Orthorhombic RuRh3Au4 from first principles

RuRh3Au4 was derived from RhPt (I41/amd) by replacing Pt by Au, then replacing 25% of the Rh by Ru in an ordered pattern.

The DFT code relaxed the cell in PBEsol, with the DFT code's soft PAW datasets, plane waves to 420 eV, Gaussian smearing of 0.1 eV. A copy was also relaxed with the machine-learned potential PET-OMat-S and r2SCAN.

Computing times, on virtual CPUs of a shared AMD EPYC server
Method | k-points | One run
PBEsol | 8×8×6 | 73 s on 1 CPU
r2SCAN | 8×8×6 | 76 s on 1 CPU
PET-OMat-S | n/a | under 1 s on 1 CPU
One run is the wall time to compute the 8-atom cell from scratch, at fixed geometry with those k-points, plus any analysis of its bands, orbitals and charges, which differs between methods.

The density of states is a broadened average over interpolated bands, and can be 20% or more from the value at the Fermi level itself.

The crystal is orthorhombic (C222). Its primitive cell in extended XYZ format, in Å:
8
Lattice="-1.9635 -1.9635 -3.9341 -1.9635 -1.9635 3.9341 -3.925 3.925 0" pbc="T T T"
Ru -3.925 1.962 -1.967
Rh -1.963 0 1.967
Rh -5.855 1.928 0
Rh -1.996 1.996 0
Au -0.015 0.015 0
Au -3.911 -0.015 0
Au -1.963 0 -1.967
Au -3.925 1.962 1.967

At 0 K, PBEsol finds no imaginary vibration at the zone centre. In PBEsol it is unstable against its elements.

Property | PBEsol | PET-OMat-S | r2SCAN
Formation energy (eV/atom) | 0.252 | 0.234 | 0.258
Volume per atom (Å³) | 15.16 | 15.88 | 15.50
Bulk modulus (GPa) | 233 | 174 | 214
Density of states within 0.4 eV of E_F (states/eV per atom) | 1.37 | n/a | 1.30
Shear modulus (GPa) | 66 | 56 | 56
Debye temperature from elasticity (K) | 273 | 253 | 253

It has no band gap in PBEsol, and the states at the Fermi level are mainly Rh d and Ru d.